Relaxed structures: ZrRuCo5Ge6

Biaxial strain was applied to ZrRuCo5Ge6 in the (010) plane. Positive strain is tensile. Indices refer to the conventional cell of the ordered crystal (Cmm2). On the hexagonal axes of the simpler crystal in which Co and Ru aren't told apart, (010) is of the type {10-10}. The atoms and the rest of the lattice relaxed, so that the only stress is the imposed one.

ZrRuCo5Ge6 (Cmm2), -3% biaxial strain in the (010) plane, relaxed in PBEsol (VASP):
{"group": "Cmm2", "cell": {"a": 4.831, "b": 9.122, "c": 7.493}, "sites": [["Co", "2b", 0, 0.5, 0.2498], ["Co", "4c", 0.25, 0.25, 0.2515], ["Co", "4c", 0.25, 0.25, 0.7515], ["Ge", "2a", 0, 0, 0.337], ["Ge", "2a", 0, 0, 0.6532], ["Ge", "4e", 0, 0.3265, 0.0047], ["Ge", "4e", 0, 0.3288, 0.4983], ["Ru", "2b", 0, 0.5, 0.7522], ["Zr", "2a", 0, 0, 0.9958]]}

ZrRuCo5Ge6 (Cmm2), -1.5% biaxial strain in the (010) plane, relaxed in PBEsol (VASP):
{"group": "Cmm2", "cell": {"a": 4.905, "b": 9.015, "c": 7.609}, "sites": [["Co", "2b", 0, 0.5, 0.2502], ["Co", "4c", 0.25, 0.25, 0.2513], ["Co", "4c", 0.25, 0.25, 0.7513], ["Ge", "2a", 0, 0, 0.337], ["Ge", "2a", 0, 0, 0.6539], ["Ge", "4e", 0, 0.3267, 0.0048], ["Ge", "4e", 0, 0.3286, 0.498], ["Ru", "2b", 0, 0.5, 0.7522], ["Zr", "2a", 0, 0, 0.9959]]}

ZrRuCo5Ge6 (Cmm2), +1.5% biaxial strain in the (010) plane, relaxed in PBEsol (VASP):
{"group": "Cmm2", "cell": {"a": 5.055, "b": 8.814, "c": 7.84}, "sites": [["Co", "2b", 0, 0.5, 0.251], ["Co", "4c", 0.25, 0.25, 0.2511], ["Co", "4c", 0.25, 0.25, 0.7485], ["Ge", "2a", 0, 0, 0.3365], ["Ge", "2a", 0, 0, 0.6558], ["Ge", "4e", 0, 0.3271, 0.0055], ["Ge", "4e", 0, 0.3298, 0.4972], ["Ru", "2b", 0, 0.5, 0.7556], ["Zr", "2a", 0, 0, 0.9963]]}

ZrRuCo5Ge6 (Cmm2), +3% biaxial strain in the (010) plane, relaxed in PBEsol (VASP):
{"group": "Cmm2", "cell": {"a": 5.13, "b": 8.712, "c": 7.956}, "sites": [["Co", "2b", 0, 0.5, 0.2534], ["Co", "4c", 0.25, 0.25, 0.2507], ["Co", "4c", 0.25, 0.25, 0.7427], ["Ge", "2a", 0, 0, 0.3364], ["Ge", "2a", 0, 0, 0.6569], ["Ge", "4e", 0, 0.3268, 0.0069], ["Ge", "4e", 0, 0.3315, 0.4969], ["Ru", "2b", 0, 0.5, 0.7622], ["Zr", "2a", 0, 0, 0.9967]]}

ZrRuCo5Ge6 (Cmm2), +3% biaxial strain in the (010) plane, other dimensions held, relaxed in PBEsol (VASP):
{"group": "Cmm2", "cell": {"a": 5.13, "b": 8.912, "c": 7.956}, "sites": [["Co", "2b", 0, 0.5, 0.2526], ["Co", "4c", 0.25, 0.25, 0.2507], ["Co", "4c", 0.25, 0.25, 0.746], ["Ge", "2a", 0, 0, 0.3363], ["Ge", "2a", 0, 0, 0.6571], ["Ge", "4e", 0, 0.327, 0.0056], ["Ge", "4e", 0, 0.3307, 0.4973], ["Ru", "2b", 0, 0.5, 0.7584], ["Zr", "2a", 0, 0, 0.9966]]}
